Relaxed structures: LiAgIn2S4

In LiAgIn2S4, a fraction x of the Li atoms was replaced by Na. Every composition used one cell of 16 atoms with 2 of these sites, and the atoms and the lattice relaxed.

LiAgIn2S4 (C2), relaxed in PBEsol:
{"group": "C2", "cell": {"a": 8.125, "b": 11.212, "c": 5.745, "beta": 134.99}, "sites": [["Ag", "2a", 0, 0.5, 0], ["In", "2a", 0, 0, 0], ["In", "2b", 0, 0.25, 0.5], ["Li", "2b", 0, 0.75, 0.5], ["S", "4c", 0.2434, 0.8717, 0.4942], ["S", "4c", 0.2492, 0.6283, 0.9926]]}

NaLiAg2In4S8 (C2), relaxed in PBEsol:
{"group": "C2", "cell": {"a": 8.311, "b": 11.173, "c": 8.32, "beta": 90.03}, "sites": [["Ag", "4c", 0.2381, 0.7499, 0.2556], ["In", "2a", 0, 0.0025, 0], ["In", "2b", 0, 0.498, 0.5], ["In", "4c", 0.2491, 0.25, 0.2561], ["Li", "2b", 0, 0.0012, 0.5], ["Na", "2a", 0, 0.4978, 0], ["S", "4c", 0.0015, 0.3669, 0.7359], ["S", "4c", 0.0079, 0.8801, 0.7495], ["S", "4c", 0.2387, 0.1336, 0.0037], ["S", "4c", 0.2484, 0.6197, 0.5029]]}

NaAgIn2S4 (C2), relaxed in PBEsol:
{"group": "C2", "cell": {"a": 8.517, "b": 11.064, "c": 6.023, "beta": 135.0}, "sites": [["Ag", "2a", 0, 0.5001, 0], ["In", "2a", 0, 0, 0], ["In", "2b", 0, 0.25, 0.5], ["Na", "2b", 0, 0.75, 0.5], ["S", "4c", 0.2302, 0.119, 0.9683], ["S", "4c", 0.2381, 0.381, 0.508]]}
